Relaxed structures: WPt

In WPt, every Pt atom was replaced by Al, Cu or Ru. Each began in the structure of WPt, and the atoms and the lattice relaxed within its symmetry.

WPt (P-1), relaxed in PBEsol:
{"group": "P-1", "cell": {"a": 2.734, "b": 4.902, "c": 5.282, "alpha": 63.12, "beta": 75.51, "gamma": 89.95}, "sites": [["Pt", "2i", 0.1169, 0.7918, 0.2609], ["W", "2i", 0.3825, 0.7156, 0.7506]]}

WPt (P-1), relaxed in r2SCAN+SOC:
{"group": "P-1", "cell": {"a": 2.741, "b": 4.928, "c": 5.29, "alpha": 62.96, "beta": 76.3, "gamma": 89.9}, "sites": [["Pt", "2i", 0.1114, 0.7915, 0.2621], ["W", "2i", 0.3936, 0.7154, 0.7521]]}

WAl (P-1), unstable to distortion according to a learned potential, relaxed in r2SCAN:
{"group": "P-1", "cell": {"a": 2.718, "b": 2.72, "c": 4.286, "alpha": 89.99, "beta": 89.98, "gamma": 73.41}, "sites": [["Al", "1d", 0.5, 0, 0], ["W", "1g", 0, 0.5, 0.5]]}

WAl (started in P-1), unstable to distortion according to a learned potential, relaxed in PBEsol (doubtful: it relaxed to a cell whose proportions differ from the given one's by over 8%):
{"group": "Cmmm", "cell": {"a": 3.239, "b": 4.351, "c": 4.275}, "sites": [["Al", "2b", 0, 0.5, 0], ["W", "2d", 0, 0, 0.5]]}

WAl (P-1), unstable to distortion according to a learned potential, relaxed in r2SCAN+SOC:
{"group": "P-1", "cell": {"a": 2.72, "b": 2.722, "c": 4.286, "alpha": 90.0, "beta": 89.99, "gamma": 73.12}, "sites": [["Al", "1d", 0.5, 0, 0], ["W", "1g", 0, 0.5, 0.5]]}

WCu (P-1), relaxed in r2SCAN:
{"group": "P-1", "cell": {"a": 2.662, "b": 4.844, "c": 5.028, "alpha": 115.07, "beta": 103.82, "gamma": 94.99}, "sites": [["Cu", "2i", 0.356, 0.0175, 0.2354], ["W", "2i", 0.2036, 0.4538, 0.7337]]}

WCu (P-1), relaxed in PBEsol:
{"group": "P-1", "cell": {"a": 2.644, "b": 4.808, "c": 5.024, "alpha": 115.16, "beta": 103.83, "gamma": 94.39}, "sites": [["Cu", "2i", 0.3577, 0.0197, 0.2369], ["W", "2i", 0.1981, 0.4545, 0.735]]}

WCu (P-1), relaxed in r2SCAN+SOC:
{"group": "P-1", "cell": {"a": 2.667, "b": 4.836, "c": 5.021, "alpha": 115.04, "beta": 103.58, "gamma": 95.03}, "sites": [["Cu", "2i", 0.3567, 0.0179, 0.2346], ["W", "2i", 0.2032, 0.4524, 0.7333]]}

WRu (P-1), relaxed in r2SCAN:
{"group": "P-1", "cell": {"a": 2.757, "b": 4.77, "c": 5.247, "alpha": 116.78, "beta": 105.2, "gamma": 90.05}, "sites": [["Ru", "2i", 0.1308, 0.7974, 0.7623], ["W", "2i", 0.3835, 0.7164, 0.2654]]}

WRu (started in P-1), relaxed in PBEsol (doubtful: it relaxed to a cell whose proportions differ from the given one's by over 8%):
{"group": "C2/m", "cell": {"a": 10.072, "b": 2.745, "c": 4.761, "beta": 117.98}, "sites": [["Ru", "4i", 0.1305, 0, 0.7971], ["W", "4i", 0.1189, 0.5, 0.2847]]}

WAl (P-1), held on the lattice of WPt, relaxed in r2SCAN:
{"group": "P-1", "cell": {"a": 2.741, "b": 4.934, "c": 5.286, "alpha": 62.87, "beta": 76.76, "gamma": 89.85}, "sites": [["Al", "2i", 0.0617, 0.7637, 0.2496], ["W", "2i", 0.4817, 0.7414, 0.7488]]}

WAl (P-1), held on the lattice of WPt, relaxed in PBEsol:
{"group": "P-1", "cell": {"a": 2.734, "b": 4.902, "c": 5.283, "alpha": 63.13, "beta": 75.47, "gamma": 89.95}, "sites": [["Al", "2i", 0.074, 0.7666, 0.2495], ["W", "2i", 0.4787, 0.7399, 0.7485]]}

WAl (P-1), held on the lattice of WPt, relaxed in r2SCAN+SOC:
{"group": "P-1", "cell": {"a": 2.741, "b": 4.928, "c": 5.294, "alpha": 62.99, "beta": 76.13, "gamma": 89.92}, "sites": [["Al", "2i", 0.0712, 0.7658, 0.2493], ["W", "2i", 0.478, 0.7401, 0.7484]]}
